Relaxed structures: TaMoSe3Te

One point defect at a time was put into TaMoSe3Te: Mo-on-Se antisite (site 1 of 3); Mo-on-Te antisite; Mo interstitial. The perfect cell has 24 atoms. Its lattice was held, and the atoms relaxed.

TaMoSe3Te (P3m1), relaxed in rev-vdW-DF2 (VASP):
{"group": "P3m1", "cell": {"a": 3.431, "c": 13.231}, "sites": [["Mo", "1b", "1/3", "2/3", 0.7556], ["Se", "1b", "1/3", "2/3", 0.1118], ["Se", "1c", "2/3", "1/3", 0.6319], ["Se", "1c", "2/3", "1/3", 0.879], ["Ta", "1c", "2/3", "1/3", 0.2368], ["Te", "1b", "1/3", "2/3", 0.3849]]}

A neutral Mo-on-Se antisite (site 1 of 3) in TaMoSe3Te (P3m1), 24-atom cell, relaxed in rev-vdW-DF2 (VASP):
{"group": "P3m1", "cell": {"a": 6.861, "c": 13.231}, "sites": [["Mo", "1a", 0, 0, 0.2403], ["Mo", "1a", 0, 0, 0.9072], ["Mo", "3d", 0.5007, 0.0014, 0.2387], ["Se", "1c", "2/3", "1/3", 0.1153], ["Se", "1c", "2/3", "1/3", 0.3634], ["Se", "3d", 0.1652, 0.3303, 0.1151], ["Se", "3d", 0.1674, 0.3349, 0.3627], ["Se", "3d", 0.5011, 0.0022, 0.8922], ["Ta", "1c", "2/3", "1/3", 0.7634], ["Ta", "3d", 0.1519, 0.3038, 0.7705], ["Te", "1a", 0, 0, 0.6057], ["Te", "3d", 0.0004, 0.5002, 0.6223]]}

A neutral Mo-on-Te antisite in TaMoSe3Te (P3m1), 24-atom cell, relaxed in rev-vdW-DF2 (VASP):
24
Lattice="6.8611 0 0 -3.4306 5.9419 0 0 0 13.2314" pbc="T T T"
Se 1.693 0.925 1.636
Se 5.099 0.929 1.636
Se -0.03 3.913 1.641
Se 3.397 3.906 1.639
Mo -0.035 1.918 3.252
Mo 3.395 1.926 3.28
Mo -1.748 4.891 3.282
Mo 1.684 4.896 3.283
Se 1.666 0.938 4.904
Se 5.121 0.945 4.909
Se -0.026 3.874 4.91
Se 3.398 3.907 4.911
Te 3.294 2.021 8.075
Te -1.705 4.877 8.109
Te 1.722 5.019 8.078
Mo 0.316 2.363 8.225
Ta 5.332 1.159 9.976
Ta 1.533 1.016 10.083
Ta 3.404 4.036 10.087
Ta -0.029 3.91 10.179
Se 3.42 1.996 11.634
Se 1.718 5.064 11.7
Se -1.774 4.985 11.785
Se -0.026 2.007 11.926

A neutral Mo interstitial in TaMoSe3Te (P3m1), 24-atom cell, relaxed in rev-vdW-DF2 (VASP):
{"group": "P3m1", "cell": {"a": 6.861, "c": 13.231}, "sites": [["Mo", "1a", 0, 0, 0.2361], ["Mo", "1a", 0, 0, 0.7497], ["Mo", "3d", 0.504, 0.008, 0.238], ["Se", "1b", "1/3", "2/3", 0.8797], ["Se", "1c", "2/3", "1/3", 0.1122], ["Se", "1c", "2/3", "1/3", 0.3639], ["Se", "3d", 0.166, 0.332, 0.3596], ["Se", "3d", 0.1698, 0.3395, 0.1134], ["Se", "3d", 0.3373, 0.1687, 0.8753], ["Ta", "1a", 0, 0, 0.9914], ["Ta", "3d", 0.0063, 0.5032, 0.7502], ["Te", "1b", "1/3", "2/3", 0.6008], ["Te", "3d", 0.3295, 0.1648, 0.6065]]}
